CaPd4Zn2 (I4/mmm)

CaPd4Zn2 was derived from CaCu4Zn2 (Immm) by replacing Cu by Pd.

The geometry is from r2SCAN (VASP, 500 eV cutoff) under symmetry constraints. Values from PBEsol (GPAW), the machine-learned potential PET-OMAD-S and N12 (VASP) follow a separate relaxation.

Computing times, on virtual CPUs of a shared Intel Xeon server
Method | k-points | One run
r2SCAN (VASP) | 9×9×9 | not given
r2SCAN (GPAW) | 9×9×9 | 5.5 min on 8 CPUs
PBEsol (GPAW) | 9×9×9 | 1.9 min on 6 CPUs
N12 (VASP) | 9×9×9 | not given
PET-OMAD-S | n/a | under 1 s on 1 CPU
One run is the wall time to compute the 7-atom cell from scratch, at fixed geometry with those k-points, plus any analysis of its bands, orbitals and charges, which differs between methods.

N12 is a nonseparable gradient functional of the Minnesota family, fitted to molecules and solids. The density of states is a broadened average over interpolated bands, and can be 20% or more from the value at the Fermi level itself.

Tetragonal, I4/mmm (No. 139), with a = 6.606 Å, c = 5.280 Å
Ca 2a (0, 0, 0)
Pd 8h (0.297, 0.297, 0)
Zn 4d (0, 1/2, 1/4)

Formation energy (eV/atom): r2SCAN gives −0.535, PBEsol gives −0.491, PET-OMAD-S gives −0.513, N12 gives −0.492
Volume per atom (Å³): r2SCAN gives 16.46, PBEsol gives 16.07, PET-OMAD-S gives 15.99, N12 gives 16.27
Bulk modulus (GPa): PET-OMAD-S gives 123
Density of states within 0.4 eV of E_F (states/eV per atom): r2SCAN gives 0.37, PBEsol gives 0.39, N12 gives 0.37

It has no band gap in r2SCAN.

At 0 K, PET-OMAD-S finds no imaginary vibration in a supercell of 56 atoms.